Crystal record: PbHg2MgTe2S2 (C2)

PbHg2MgTe2S2 was modelled from CdHg2ZnTe4 (I-4; itself made from HgTe by substitution) by replacing Zn by Mg, then replacing Cd by Pb, then replacing 50% of the Te by S in an ordered pattern.

How was it computed?
We optimised the atoms and lattice with plane-wave PBEsol in our DFT code, keeping the symmetry. We then ran the hybrid HSE06 (VASP) on the result. For comparison we relaxed it with the machine-learned potential PET-MAD-S 1.6.

Computing times, on virtual CPUs of a shared AMD EPYC server
Method | k-points | One run
PBEsol (our DFT code) | 6×6×6 | 1.8 min on 1 CPU
r2SCAN (our DFT code) | 6×6×6 | 1.7 min on 1 CPU
MVS (VASP) | 6×6×6 | not given
HSE06 (VASP) | 3×3×3 | not given
PET-MAD-S 1.6 | n/a | under 1 s on 1 CPU
One run is the wall time to compute the 8-atom cell from scratch, at fixed geometry with those k-points, plus any analysis of its bands, orbitals and charges, which differs between methods.

Spin-orbit coupling is left out of the properties listed below, though the crystal holds Hg, Pb and Te. The formation energy's elemental references include the S8 molecule.

Where are the atoms?
data_PbHg2MgTe2S2
_symmetry_space_group_name_H-M 'C2'
_symmetry_Int_Tables_number 5
_cell_length_a 8.591
_cell_length_b 11.586
_cell_length_c 6.443
_cell_angle_alpha 90
_cell_angle_beta 130.61
_cell_angle_gamma 90
loop_
_atom_site_label
_atom_site_fract_x
_atom_site_fract_y
_atom_site_fract_z
Mg1 0 0.7701 0.5
Pb1 0 0.459 0
Te1 0.2522 0.1403 0.007
S1 0.2794 0.3754 0.5506
Hg1 0 0.9833 0
Hg2 0 0.2562 0.5

What does the calculation predict?
Property | Method and value
Band gap (eV) | PBEsol gives 1.12, HSE06 gives 1.84
Formation energy (eV/atom) | PBEsol gives −0.388, PET-MAD-S 1.6 gives −0.512
Volume per atom (Å³) | PBEsol gives 30.43, PET-MAD-S 1.6 gives 31.25
Bulk modulus (GPa) | PBEsol gives 32, PET-MAD-S 1.6 gives 34

In PBEsol the gap is nearly direct; the valence edge is mainly S p and Te p. The hybrid DD-RSH-CAM in our DFT code has no result, as it needs a permittivity, and no sound one was reached.

What is known of its stability?
At 0 K, PBEsol finds a vibration that is very soft or unstable, though PBEsol in the program VASP finds no imaginary vibration at the zone centre.